Relaxed structures: MnCl2

Biaxial strain was applied to MnCl2 in the (001) plane. Positive strain is tensile. The atoms and the rest of the lattice relaxed, so that the only stress is the imposed one.

MnCl2 (C2/m), spin-polarized, relaxed in LDA (SIESTA):
{"group": "C2/m", "cell": {"a": 6.131, "b": 3.552, "c": 5.964, "beta": 110.08}, "sites": [["Cl", "4i", 0.2482, 0.5, 0.2479], ["Mn", "2a", 0, 0, 0]]}

MnCl2 (C2/m), -1.2% biaxial strain in the (001) plane, spin-polarized, relaxed in rev-vdW-DF2 (VASP):
{"group": "C2/m", "cell": {"a": 6.23, "b": 3.605, "c": 6.216, "beta": 109.63}, "sites": [["Cl", "4i", 0.2464, 0.5, 0.2416], ["Mn", "2a", 0, 0, 0]]}

MnCl2 (C2/m), -1.2% biaxial strain in the (001) plane, spin-polarized, relaxed in LDA (SIESTA):
{"group": "C2/m", "cell": {"a": 6.057, "b": 3.51, "c": 6.005, "beta": 109.61}, "sites": [["Cl", "4i", 0.2484, 0.5, 0.2492], ["Mn", "2a", 0, 0, 0]]}

MnCl2 (C2/m), +1.2% biaxial strain in the (001) plane, spin-polarized, relaxed in rev-vdW-DF2 (VASP):
{"group": "C2/m", "cell": {"a": 6.382, "b": 3.693, "c": 6.129, "beta": 110.33}, "sites": [["Cl", "4i", 0.2452, 0.5, 0.239], ["Mn", "2a", 0, 0, 0]]}

MnCl2 (C2/m), +2.4% biaxial strain in the (001) plane, spin-polarized, relaxed in rev-vdW-DF2 (VASP):
{"group": "C2/m", "cell": {"a": 6.457, "b": 3.736, "c": 6.087, "beta": 110.75}, "sites": [["Cl", "4i", 0.2449, 0.5, 0.2377], ["Mn", "2a", 0, 0, 0]]}

MnCl2 (C2/m), +2.4% biaxial strain in the (001) plane, other dimensions held, spin-polarized, relaxed in rev-vdW-DF2 (VASP):
{"group": "C2/m", "cell": {"a": 6.457, "b": 3.736, "c": 6.189, "beta": 110.4}, "sites": [["Cl", "4i", 0.2437, 0.5, 0.2342], ["Mn", "2a", 0, 0, 0]]}

MnCl2 (C2/m), +2.4% biaxial strain in the (001) plane, other dimensions held, spin-polarized, relaxed in LDA (SIESTA):
{"group": "C2/m", "cell": {"a": 6.277, "b": 3.638, "c": 5.981, "beta": 110.47}, "sites": [["Cl", "4i", 0.246, 0.5, 0.2413], ["Mn", "2a", 0, 0, 0]]}
